Relaxed structures: NaFe2Sb2

A uniaxial stress strained NaFe2Sb2 along [100]. Positive strain is tensile. Indices refer to the conventional cell of the ordered crystal (I4/mmm). The atoms and the rest of the lattice relaxed, so that the only stress is the imposed one.

NaFe2Sb2 (I4/mmm), -0.8% uniaxial strain along [100], spin-polarized, relaxed in PBEsol (VASP):
{"group": "Immm", "cell": {"a": 3.441, "b": 3.494, "c": 17.044}, "sites": [["Fe", "4j", 0, 0.5, 0.2505], ["Na", "2a", 0, 0, 0], ["Sb", "4i", 0, 0, 0.3637]]}

NaFe2Sb2 (I4/mmm), +0.8% uniaxial strain along [100], spin-polarized, relaxed in PBEsol (VASP):
{"group": "Immm", "cell": {"a": 3.446, "b": 3.496, "c": 17.03}, "sites": [["Fe", "4j", 0, 0.5, 0.2505], ["Na", "2a", 0, 0, 0], ["Sb", "4i", 0, 0, 0.3637]]}

NaFe2Sb2 (I4/mmm), +1.6% uniaxial strain along [100], spin-polarized, relaxed in PBEsol (VASP):
{"group": "Immm", "cell": {"a": 3.424, "b": 3.524, "c": 17.009}, "sites": [["Fe", "4j", 0, 0.5, 0.251], ["Na", "2a", 0, 0, 0], ["Sb", "4i", 0, 0, 0.3637]]}

NaFe2Sb2 (I4/mmm), +1.6% uniaxial strain along [100], other dimensions held, spin-polarized, relaxed in PBEsol (VASP):
{"group": "Immm", "cell": {"a": 3.468, "b": 3.524, "c": 17.042}, "sites": [["Fe", "4j", 0, 0.5, 0.2506], ["Na", "2a", 0, 0, 0], ["Sb", "4i", 0, 0, 0.363]]}
